Pd4Cd3Ag2 (Immm)

Pd4Cd3Ag2 was built from Pd4Ag5 (I4/mmm) by replacing 60% of the Ag by Cd in an ordered pattern.

How was it computed?
We optimised the atoms and lattice with plane-wave r2SCAN in VASP, keeping the symmetry. For comparison we relaxed it with PBEsol (VASP) and the machine-learned potential MACE-MPA-0.

Computing times, on virtual CPUs of a shared AMD EPYC server
Method | k-points | One run
r2SCAN (VASP) | 9×9×9 | not given
r2SCAN (GPAW) | 9×9×9 | 20 min on 8 CPUs
PBEsol (VASP) | 9×9×9 | not given
MS-PBEl (VASP) | 9×9×9 | not given
MACE-MPA-0 | n/a | under 1 s on 1 CPU
One run is the wall time to compute the 9-atom cell from scratch, at fixed geometry with those k-points, plus any analysis of its bands, orbitals and charges, which differs between methods.

The density of states is a broadened average over interpolated bands, and can be 20% or more from the value at the Fermi level itself.

Where are the atoms?
data_Pd4Cd3Ag2
_symmetry_space_group_name_H-M 'Immm'
_symmetry_Int_Tables_number 71
_cell_length_a 3.953
_cell_length_b 8.665
_cell_length_c 8.882
_cell_angle_alpha 90
_cell_angle_beta 90
_cell_angle_gamma 90
loop_
_atom_site_label
_atom_site_fract_x
_atom_site_fract_y
_atom_site_fract_z
Pd1 0 0.3332 0.334
Cd1 0 0 0
Cd2 0 0 0.3259
Ag1 0 0.3314 0

What is known of its stability?
At 0 K, MACE-MPA-0 finds no imaginary vibration in a supercell of 72 atoms. Its r2SCAN energy of mixing from Pd4Ag5 and Pd4Cd5 in the I4/mmm structure is −45 meV/atom.

What does the calculation predict?
Property | Method and value
Formation energy (eV/atom) | r2SCAN gives −0.268, PBEsol gives −0.241, MACE-MPA-0 gives −0.246
Volume per atom (Å³) | r2SCAN gives 16.90, PBEsol gives 16.37, MACE-MPA-0 gives 17.42
Bulk modulus (GPa) | MACE-MPA-0 gives 99
Density of states within 0.4 eV of E_F (states/eV per atom) | r2SCAN gives 0.31, PBEsol gives 0.34

It has no band gap in r2SCAN.